Relaxed structures: Y2PdGa

In Y2PdGa, one Y atom in 16 was replaced by La or Hf. All runs used one cell of 32 atoms, in which the atoms and the lattice relaxed.

Y2PdGa (Fm-3m), relaxed in PBEsol:
{"group": "Fm-3m", "cell": {"a": 7.014}, "sites": [["Ga", "4b", 0, 0, 0.5], ["Pd", "4a", 0, 0, 0], ["Y", "8c", 0.25, 0.25, 0.25]]}

Y2PdGa (Fm-3m), relaxed in r2SCAN+SOC:
{"group": "Fm-3m", "cell": {"a": 7.087}, "sites": [["Ga", "4b", 0, 0, 0.5], ["Pd", "4a", 0, 0, 0], ["Y", "8c", 0.25, 0.25, 0.25]]}

Y2PdGa (Fm-3m), relaxed in HSE06:
{"group": "Fm-3m", "cell": {"a": 7.106}, "sites": [["Ga", "4b", 0, 0, 0.5], ["Pd", "4a", 0, 0, 0], ["Y", "8c", 0.25, 0.25, 0.25]]}

Y2PdGa (Fm-3m), relaxed in HISS:
{"group": "Fm-3m", "cell": {"a": 7.104}, "sites": [["Ga", "4b", 0, 0, 0.5], ["Pd", "4a", 0, 0, 0], ["Y", "8c", 0.25, 0.25, 0.25]]}

La substituting for Y in Y2PdGa (Fm-3m), 1 in 16, relaxed in r2SCAN:
{"group": "F-43m", "cell": {"a": 14.228}, "sites": [["Ga", "16e", 0.1253, 0.1253, 0.3747], ["Ga", "16e", 0.1276, 0.1276, 0.8724], ["La", "4a", 0, 0, 0], ["Pd", "16e", 0.1254, 0.1254, 0.6254], ["Pd", "16e", 0.1318, 0.1318, 0.1318], ["Y", "4b", 0, 0, 0.5], ["Y", "4c", 0.25, 0.25, 0.25], ["Y", "4d", 0.25, 0.25, 0.75], ["Y", "24f", 0, 0, 0.251], ["Y", "24g", 0.0004, 0.25, 0.75]]}

La substituting for Y in Y2PdGa (Fm-3m), 1 in 16, relaxed in PBEsol:
{"group": "F-43m", "cell": {"a": 14.075}, "sites": [["Ga", "16e", 0.1251, 0.1251, 0.3749], ["Ga", "16e", 0.1276, 0.1276, 0.8724], ["La", "4a", 0, 0, 0], ["Pd", "16e", 0.1248, 0.1248, 0.6248], ["Pd", "16e", 0.1312, 0.1312, 0.1312], ["Y", "4b", 0, 0, 0.5], ["Y", "4c", 0.25, 0.25, 0.25], ["Y", "4d", 0.25, 0.25, 0.75], ["Y", "24f", 0, 0, 0.2506], ["Y", "24g", 0.0002, 0.25, 0.75]]}

La substituting for Y in Y2PdGa (Fm-3m), 1 in 16, relaxed in r2SCAN+SOC:
{"group": "F-43m", "cell": {"a": 14.227}, "sites": [["Ga", "16e", 0.1253, 0.1253, 0.3747], ["Ga", "16e", 0.1276, 0.1276, 0.8724], ["La", "4a", 0, 0, 0], ["Pd", "16e", 0.1254, 0.1254, 0.6254], ["Pd", "16e", 0.1318, 0.1318, 0.1318], ["Y", "4b", 0, 0, 0.5], ["Y", "4c", 0.25, 0.25, 0.25], ["Y", "4d", 0.25, 0.25, 0.75], ["Y", "24f", 0, 0, 0.251], ["Y", "24g", 0.0004, 0.25, 0.75]]}

La substituting for Y in Y2PdGa (Fm-3m), 1 in 16, relaxed in HSE06:
{"group": "F-43m", "cell": {"a": 14.265}, "sites": [["Ga", "16e", 0.1256, 0.1256, 0.3744], ["Ga", "16e", 0.1275, 0.1275, 0.8725], ["La", "4a", 0, 0, 0], ["Pd", "16e", 0.1261, 0.1261, 0.6261], ["Pd", "16e", 0.1323, 0.1323, 0.1323], ["Y", "4b", 0, 0, 0.5], ["Y", "4c", 0.25, 0.25, 0.25], ["Y", "4d", 0.25, 0.25, 0.75], ["Y", "24f", 0, 0, 0.2514], ["Y", "24g", 0.0005, 0.25, 0.75]]}

Hf substituting for Y in Y2PdGa (Fm-3m), 1 in 16, relaxed in r2SCAN:
{"group": "F-43m", "cell": {"a": 14.147}, "sites": [["Ga", "16e", 0.1197, 0.1197, 0.8803], ["Ga", "16e", 0.1253, 0.1253, 0.3747], ["Hf", "4a", 0, 0, 0], ["Pd", "16e", 0.1093, 0.1093, 0.1093], ["Pd", "16e", 0.124, 0.124, 0.624], ["Y", "4b", 0, 0, 0.5], ["Y", "4c", 0.25, 0.25, 0.25], ["Y", "4d", 0.25, 0.25, 0.75], ["Y", "24f", 0, 0, 0.2512], ["Y", "24g", 0, 0.25, 0.75]]}

Hf substituting for Y in Y2PdGa (Fm-3m), 1 in 16, relaxed in PBEsol:
{"group": "F-43m", "cell": {"a": 13.999}, "sites": [["Ga", "16e", 0.1202, 0.1202, 0.8798], ["Ga", "16e", 0.1256, 0.1256, 0.3744], ["Hf", "4a", 0, 0, 0], ["Pd", "16e", 0.1104, 0.1104, 0.1104], ["Pd", "16e", 0.1243, 0.1243, 0.6243], ["Y", "4b", 0, 0, 0.5], ["Y", "4c", 0.25, 0.25, 0.25], ["Y", "4d", 0.25, 0.25, 0.75], ["Y", "24f", 0, 0, 0.2513], ["Y", "24g", 0, 0.25, 0.75]]}

Hf substituting for Y in Y2PdGa (Fm-3m), 1 in 16, relaxed in r2SCAN+SOC:
{"group": "F-43m", "cell": {"a": 14.146}, "sites": [["Ga", "16e", 0.1197, 0.1197, 0.8803], ["Ga", "16e", 0.1253, 0.1253, 0.3747], ["Hf", "4a", 0, 0, 0], ["Pd", "16e", 0.1093, 0.1093, 0.1093], ["Pd", "16e", 0.124, 0.124, 0.624], ["Y", "4b", 0, 0, 0.5], ["Y", "4c", 0.25, 0.25, 0.25], ["Y", "4d", 0.25, 0.25, 0.75], ["Y", "24f", 0, 0, 0.2512], ["Y", "24g", 0, 0.25, 0.75]]}

Hf substituting for Y in Y2PdGa (Fm-3m), 1 in 16, relaxed in HSE06:
{"group": "F-43m", "cell": {"a": 14.185}, "sites": [["Ga", "16e", 0.1194, 0.1194, 0.8806], ["Ga", "16e", 0.1247, 0.1247, 0.3753], ["Hf", "4a", 0, 0, 0], ["Pd", "16e", 0.1091, 0.1091, 0.1091], ["Pd", "16e", 0.1221, 0.1221, 0.6221], ["Y", "4b", 0, 0, 0.5], ["Y", "4c", 0.25, 0.25, 0.25], ["Y", "4d", 0.25, 0.25, 0.75], ["Y", "24f", 0, 0, 0.2509], ["Y", "24g", 0.0001, 0.25, 0.75]]}

Hf substituting for Y in Y2PdGa (Fm-3m), 1 in 16, relaxed in HISS:
{"group": "F-43m", "cell": {"a": 14.182}, "sites": [["Ga", "16e", 0.119, 0.119, 0.881], ["Ga", "16e", 0.1242, 0.1242, 0.3758], ["Hf", "4a", 0, 0, 0], ["Pd", "16e", 0.1089, 0.1089, 0.1089], ["Pd", "16e", 0.1208, 0.1208, 0.6208], ["Y", "4b", 0, 0, 0.5], ["Y", "4c", 0.25, 0.25, 0.25], ["Y", "4d", 0.25, 0.25, 0.75], ["Y", "24f", 0, 0, 0.2509], ["Y", "24g", 0.0001, 0.25, 0.75]]}
